In2Al3N4Sb (Cm)

In2Al3N4Sb was modelled from In2Al3P4Sb (Cm; itself made from AlP by substitution) by replacing P by N.

Structure relaxed by r2SCAN in our DFT code. Relaxed separately: PBEsol (our DFT code) and the machine-learned potential MACE-MPA-0.

Computing times, on virtual CPUs of a shared AMD EPYC server
Method | k-points | One run
r2SCAN (our DFT code) | 9×9×9 | 3.9 min on 1 CPU
r2SCAN (GPAW) | 9×9×9 | not given
PBEsol (our DFT code) | 9×9×9 | 2.4 min on 1 CPU
SCAN (VASP) | 9×9×9 | not given
r2SCAN-L (VASP) | 9×9×9 | not given
HSE06 (our DFT code) | 5×5×5 | 76 s on 2 CPUs
MACE-MPA-0 | n/a | under 1 s on 1 CPU
One run is the wall time to compute the 10-atom cell from scratch, at fixed geometry with those k-points, plus any analysis of its bands, orbitals and charges, which differs between methods.

The density of states is a broadened average over interpolated bands, and can be 20% or more from the value at the Fermi level itself.

data_In2Al3N4Sb
_symmetry_space_group_name_H-M 'Cm'
_symmetry_Int_Tables_number 8
_cell_length_a 11.104
_cell_length_b 3.439
_cell_length_c 8.703
_cell_angle_alpha 90
_cell_angle_beta 116.66
_cell_angle_gamma 90
loop_
_atom_site_label
_atom_site_fract_x
_atom_site_fract_y
_atom_site_fract_z
Al1 0.9874 0 0.0019
Al2 0.208 0 0.8057
Al3 0.7337 0 0.0965
N1 0.7922 0 0.9232
N2 0.0383 0 0.814
N3 0.2157 0 0.5958
N4 0.5672 0 0.1009
In1 0.429 0 0.668
In2 0.6488 0 0.4137
Sb1 0.3797 0 0.3303

Property | Method and value
Formation energy (eV/atom) | r2SCAN gives −0.569, PBEsol gives −0.481, MACE-MPA-0 gives −0.535
Volume per atom (Å³) | r2SCAN gives 14.85, PBEsol gives 14.68, MACE-MPA-0 gives 15.56
Density of states at E_F (states/eV per atom) | r2SCAN gives 0.15, PBEsol gives 0.18
Highest phonon at Γ (cm⁻¹) | PBEsol gives 692, MACE-MPA-0 gives 714

It has no band gap in r2SCAN.

At 0 K, PBEsol finds almost no stiffness against one strain.